Relaxed structures: LaSi2

In LaSi2, one La atom in 10 was replaced by Sr, Ce or Eu. All runs used one cell of 30 atoms, in which the atoms and the lattice relaxed.

Sr substituting for La in LaSi2 (I41/amd), 1 in 10, relaxed in r2SCAN:
{"group": "I-4", "cell": {"a": 9.817, "c": 13.659}, "sites": [["La", "2a", 0, 0, 0], ["La", "8g", 0.0993, 0.6988, 0.5007], ["La", "8g", 0.0998, 0.2008, 0.2501], ["Si", "4e", 0, 0, 0.4147], ["Si", "4f", 0, 0.5, 0.1646], ["Si", "8g", 0.0996, 0.1994, 0.8351], ["Si", "8g", 0.1004, 0.7006, 0.086], ["Si", "8g", 0.1007, 0.7016, 0.9159], ["Si", "8g", 0.1008, 0.1993, 0.664], ["Sr", "2d", 0, 0.5, 0.75]]}

Sr substituting for La in LaSi2 (I41/amd), 1 in 10, relaxed in PBEsol:
{"group": "I-4", "cell": {"a": 9.604, "c": 13.73}, "sites": [["La", "2b", 0, 0, 0.5], ["La", "8g", 0.0995, 0.3009, 0.9995], ["La", "8g", 0.0997, 0.7992, 0.2499], ["Si", "4e", 0, 0, 0.0851], ["Si", "4f", 0, 0.5, 0.1648], ["Si", "8g", 0.0997, 0.801, 0.665], ["Si", "8g", 0.1002, 0.2997, 0.4144], ["Si", "8g", 0.1006, 0.2983, 0.5842], ["Si", "8g", 0.1008, 0.8008, 0.8358], ["Sr", "2d", 0, 0.5, 0.75]]}
